Crystal record: Cd3Zn3Te3SSe2 (Cm)

This crystal was derived from Cd3Zn3S4Se2 (Cm; itself made from ZnS by substitution) by replacing 75% of the S by Te in an ordered pattern.

HSE06: hybrid DFT (our DFT code), gave the structure
G0W0@PBE: many-body GW (VASP), at the HSE06 geometry

Computing times, on virtual CPUs of a shared Intel Xeon server
Method | k-points | One run
HSE06 (our DFT code) | 5×3×5 | 7.4 min on 16 CPUs
r2SCAN (our DFT code) | 6×3×6 | 2.9 min on 8 CPUs
G0W0@PBE (VASP) | 2×1×2 | not given
evGW@r2SCAN (VASP) | 2×1×2 | not given
One run is the wall time to compute the 12-atom cell from scratch, at fixed geometry with those k-points, plus any analysis of its bands, orbitals and charges, which differs between methods. Semilocal runs correct the energies, forces and stresses of HSE06 (our DFT code) for a coarse k-mesh, and a single run's time leaves them out.

The G0W0@PBE gap is rough, as its basis and k-mesh aren't fully converged. Spin-orbit coupling is left out of the properties listed below, though the crystal holds Te. The formation energy's elemental references include the S8 molecule.

data_Cd3Zn3Te3SSe2
_symmetry_space_group_name_H-M 'Cm'
_symmetry_Int_Tables_number 8
_cell_length_a 18.635
_cell_length_b 4.291
_cell_length_c 8.69
_cell_angle_alpha 90
_cell_angle_beta 103.24
_cell_angle_gamma 90
loop_
_atom_site_label
_atom_site_fract_x
_atom_site_fract_y
_atom_site_fract_z
S1 0.759 0 0.1323
Te1 0.4091 0 0.4421
Te2 0.0956 0 0.2738
Te3 0.0754 0 0.8072
Zn1 0.9881 0 0.0082
Zn2 0.6826 0 0.3203
Zn3 0.3257 0 0.1555
Se1 0.7434 0 0.6154
Se2 0.4123 0 0.9743
Cd1 0.3292 0 0.6779
Cd2 0.0064 0 0.4889
Cd3 0.6733 0 0.8542

Property | Method and value
Band gap (eV) | HSE06 gives 1.31, G0W0@PBE gives 1.10
Formation energy (eV/atom) | HSE06 gives −0.674
Volume per atom (Å³) | HSE06 gives 28.18

In HSE06 the gap is direct. evGW@r2SCAN tends to overestimate gaps. The self-consistent evGW@r2SCAN in the program VASP gives a band gap of 1.55 eV. PBEsol in our DFT code disagrees on the band gap, giving 0.39 eV.

At 0 K, the machine-learned potential PET-OMat-S finds no imaginary vibration in a supercell of 24 atoms. Its HSE06 energy of mixing from Cd3Zn3S4Se2 and Cd3Zn3Te4Se2 in the Cm structure is +20 meV/atom.